Relaxed structures: CuIr7

Biaxial strain was applied to CuIr7 in the (001) plane. Positive strain is tensile. The atoms and the rest of the lattice relaxed, so that the only stress is the imposed one.

CuIr7 (Fm-3m), relaxed in r2SCAN:
{"group": "Fm-3m", "cell": {"a": 7.648}, "sites": [["Cu", "4a", 0, 0, 0], ["Ir", "4b", 0, 0, 0.5], ["Ir", "24d", 0, 0.25, 0.25]]}

CuIr7 (Fm-3m), -1% biaxial strain in the (001) plane, relaxed in r2SCAN:
{"group": "I4/mmm", "cell": {"a": 5.354, "c": 7.728}, "sites": [["Cu", "2a", 0, 0, 0], ["Ir", "2b", 0, 0, 0.5], ["Ir", "4c", 0, 0.5, 0], ["Ir", "8f", 0.25, 0.25, 0.25]]}

CuIr7 (Fm-3m), -1% biaxial strain in the (001) plane, relaxed in PBEsol:
{"group": "I4/mmm", "cell": {"a": 5.333, "c": 7.698}, "sites": [["Cu", "2a", 0, 0, 0], ["Ir", "2b", 0, 0, 0.5], ["Ir", "4c", 0, 0.5, 0], ["Ir", "8f", 0.25, 0.25, 0.25]]}

CuIr7 (Fm-3m), -1% biaxial strain in the (001) plane, relaxed in HSE06:
{"group": "I4/mmm", "cell": {"a": 5.333, "c": 7.685}, "sites": [["Cu", "2a", 0, 0, 0], ["Ir", "2b", 0, 0, 0.5], ["Ir", "4c", 0, 0.5, 0], ["Ir", "8f", 0.25, 0.25, 0.25]]}

CuIr7 (Fm-3m), -2% biaxial strain in the (001) plane, relaxed in r2SCAN:
{"group": "I4/mmm", "cell": {"a": 5.3, "c": 7.81}, "sites": [["Cu", "2a", 0, 0, 0], ["Ir", "2b", 0, 0, 0.5], ["Ir", "4c", 0, 0.5, 0], ["Ir", "8f", 0.25, 0.25, 0.25]]}

CuIr7 (Fm-3m), -2% biaxial strain in the (001) plane, relaxed in PBEsol:
{"group": "I4/mmm", "cell": {"a": 5.279, "c": 7.78}, "sites": [["Cu", "2a", 0, 0, 0], ["Ir", "2b", 0, 0, 0.5], ["Ir", "4c", 0, 0.5, 0], ["Ir", "8f", 0.25, 0.25, 0.25]]}

CuIr7 (Fm-3m), -2% biaxial strain in the (001) plane, relaxed in HSE06:
{"group": "I4/mmm", "cell": {"a": 5.279, "c": 7.757}, "sites": [["Cu", "2a", 0, 0, 0], ["Ir", "2b", 0, 0, 0.5], ["Ir", "4c", 0, 0.5, 0], ["Ir", "8f", 0.25, 0.25, 0.25]]}

CuIr7 (Fm-3m), -3% biaxial strain in the (001) plane, relaxed in r2SCAN:
{"group": "I4/mmm", "cell": {"a": 5.246, "c": 7.893}, "sites": [["Cu", "2a", 0, 0, 0], ["Ir", "2b", 0, 0, 0.5], ["Ir", "4c", 0, 0.5, 0], ["Ir", "8f", 0.25, 0.25, 0.25]]}

CuIr7 (Fm-3m), -3% biaxial strain in the (001) plane, relaxed in PBEsol:
{"group": "I4/mmm", "cell": {"a": 5.225, "c": 7.864}, "sites": [["Cu", "2a", 0, 0, 0], ["Ir", "2b", 0, 0, 0.5], ["Ir", "4c", 0, 0.5, 0], ["Ir", "8f", 0.25, 0.25, 0.25]]}

CuIr7 (Fm-3m), -3% biaxial strain in the (001) plane, relaxed in HSE06:
{"group": "I4/mmm", "cell": {"a": 5.225, "c": 7.833}, "sites": [["Cu", "2a", 0, 0, 0], ["Ir", "2b", 0, 0, 0.5], ["Ir", "4c", 0, 0.5, 0], ["Ir", "8f", 0.25, 0.25, 0.25]]}

CuIr7 (Fm-3m), -3% biaxial strain in the (001) plane, other dimensions held, relaxed in r2SCAN:
{"group": "I4/mmm", "cell": {"a": 5.246, "c": 7.648}, "sites": [["Cu", "2a", 0, 0, 0], ["Ir", "2b", 0, 0, 0.5], ["Ir", "4c", 0, 0.5, 0], ["Ir", "8f", 0.25, 0.25, 0.25]]}

CuIr7 (Fm-3m), -3% biaxial strain in the (001) plane, other dimensions held, relaxed in PBEsol:
{"group": "I4/mmm", "cell": {"a": 5.225, "c": 7.618}, "sites": [["Cu", "2a", 0, 0, 0], ["Ir", "2b", 0, 0, 0.5], ["Ir", "4c", 0, 0.5, 0], ["Ir", "8f", 0.25, 0.25, 0.25]]}

CuIr7 (Fm-3m), -3% biaxial strain in the (001) plane, other dimensions held, relaxed in HSE06:
{"group": "I4/mmm", "cell": {"a": 5.225, "c": 7.618}, "sites": [["Cu", "2a", 0, 0, 0], ["Ir", "2b", 0, 0, 0.5], ["Ir", "4c", 0, 0.5, 0], ["Ir", "8f", 0.25, 0.25, 0.25]]}
